Computed properties of Ag2CuSb (Pmm2)

Ag2CuSb was built from Ag2CuSn (Pmm2; itself made from Ag3Sn by substitution) by replacing Sn by Sb.

How was it computed?
The geometry is from PBE (VASP, 500 eV cutoff) under symmetry constraints. Values from the machine-learned potential SevenNet-l3i5 follow a separate relaxation.

Computing times, on virtual CPUs of a shared server
Method | k-points | One run
PBE (VASP) | 8×6×7 | 3.8 min on 2 CPUs
SevenNet-l3i5 | n/a | 1.1 s on 1 CPU
One run is the wall time to compute the 8-atom cell from scratch, at fixed geometry with those k-points, plus any analysis of its bands, orbitals and charges, which differs between methods.

The density of states is a broadened average over interpolated bands, and can be 20% or more from the value at the Fermi level itself.

What does the calculation predict?
Method | Formation energy (eV/atom) | Volume per atom (Å³) | Bulk modulus (GPa) | Density of states at E_F (states/eV per atom)
PBE | 0.093 | 18.48 | n/a | 0.27
SevenNet-l3i5 | 0.084 | 18.47 | 74 | n/a

It has no band gap in PBE.

What is known of its stability?
At 0 K, SevenNet-l3i5 finds it unstable, with imaginary vibration in a supercell of 64 atoms (down to 35i cm⁻¹). In PBE it is unstable against its elements.

Where are the atoms?
The crystal is orthorhombic, Pmm2 (No. 25), with a = 4.614 Å, b = 6.024 Å, c = 5.319 Å. Its sites are Cu 2h (1/2, 0.237, 0.156); Ag 1c (1/2, 0, 0.688), 1b (0, 1/2, 0.313), 2g (0, 0.252, 0.853); Sb 1a (0, 0, 0.321), 1d (1/2, 1/2, 0.661).